Relaxed structures: ScZr7

One point defect at a time was put into ScZr7: Zr vacancy (next to 2 Sc and 9 Zr); O interstitial. The perfect cell has 24 atoms. Its lattice was held, and the atoms relaxed.

A neutral Zr vacancy (next to 2 Sc and 9 Zr) in ScZr7 (Immm), 24-atom cell, relaxed in r2SCAN:
{"group": "Imm2", "cell": {"a": 9.511, "b": 9.914, "c": 11.968}, "sites": [["Sc", "2a", 0, 0, 0.3377], ["Sc", "4c", 0.1714, 0.5, 0.8304], ["Zr", "2b", 0, 0.5, 0.3031], ["Zr", "2b", 0, 0.5, 0.574], ["Zr", "4c", 0.1635, 0, 0.837], ["Zr", "4c", 0.1655, 0, 0.0879], ["Zr", "4c", 0.1758, 0, 0.5839], ["Zr", "4d", 0, 0.2381, 0.7081], ["Zr", "4d", 0, 0.2483, 0.9717], ["Zr", "8e", 0.1647, 0.2668, 0.4613], ["Zr", "8e", 0.1719, 0.2625, 0.2056]]}

A neutral Zr vacancy (next to 2 Sc and 9 Zr) in ScZr7 (Immm), 24-atom cell, relaxed in PBEsol:
{"group": "Imm2", "cell": {"a": 9.371, "b": 9.771, "c": 11.788}, "sites": [["Sc", "2a", 0, 0, 0.3376], ["Sc", "4c", 0.1706, 0.5, 0.8303], ["Zr", "2b", 0, 0.5, 0.3003], ["Zr", "2b", 0, 0.5, 0.5719], ["Zr", "4c", 0.1632, 0, 0.8378], ["Zr", "4c", 0.1656, 0, 0.0879], ["Zr", "4c", 0.1767, 0, 0.5844], ["Zr", "4d", 0, 0.2395, 0.7084], ["Zr", "4d", 0, 0.2531, 0.9728], ["Zr", "8e", 0.1648, 0.2651, 0.4609], ["Zr", "8e", 0.1721, 0.2613, 0.206]]}

A neutral O interstitial in ScZr7 (Immm), 24-atom cell, relaxed in r2SCAN:
{"group": "Imm2", "cell": {"a": 9.511, "b": 11.968, "c": 9.914}, "sites": [["O", "2b", 0, 0.5, 0.5792], ["Sc", "2b", 0, 0.5, 0.3523], ["Sc", "4c", 0.1651, 0, 0.8304], ["Zr", "2b", 0, 0.5, 0.8208], ["Zr", "4c", 0.1675, 0, 0.3316], ["Zr", "4d", 0, 0.1275, 0.5693], ["Zr", "4d", 0, 0.1321, 0.0982], ["Zr", "4d", 0, 0.2467, 0.8357], ["Zr", "8e", 0.1642, 0.3731, 0.068], ["Zr", "8e", 0.1671, 0.2535, 0.3327], ["Zr", "8e", 0.1679, 0.3672, 0.5935]]}

A neutral O interstitial in ScZr7 (Immm), 24-atom cell, relaxed in PBEsol:
{"group": "Imm2", "cell": {"a": 9.371, "b": 11.788, "c": 9.771}, "sites": [["O", "2b", 0, 0.5, 0.5797], ["Sc", "2b", 0, 0.5, 0.3511], ["Sc", "4c", 0.1652, 0, 0.8305], ["Zr", "2b", 0, 0.5, 0.8211], ["Zr", "4c", 0.1672, 0, 0.3315], ["Zr", "4d", 0, 0.1271, 0.5706], ["Zr", "4d", 0, 0.1316, 0.0971], ["Zr", "4d", 0, 0.2465, 0.8358], ["Zr", "8e", 0.164, 0.3739, 0.0696], ["Zr", "8e", 0.167, 0.2539, 0.3321], ["Zr", "8e", 0.1685, 0.3668, 0.5925]]}
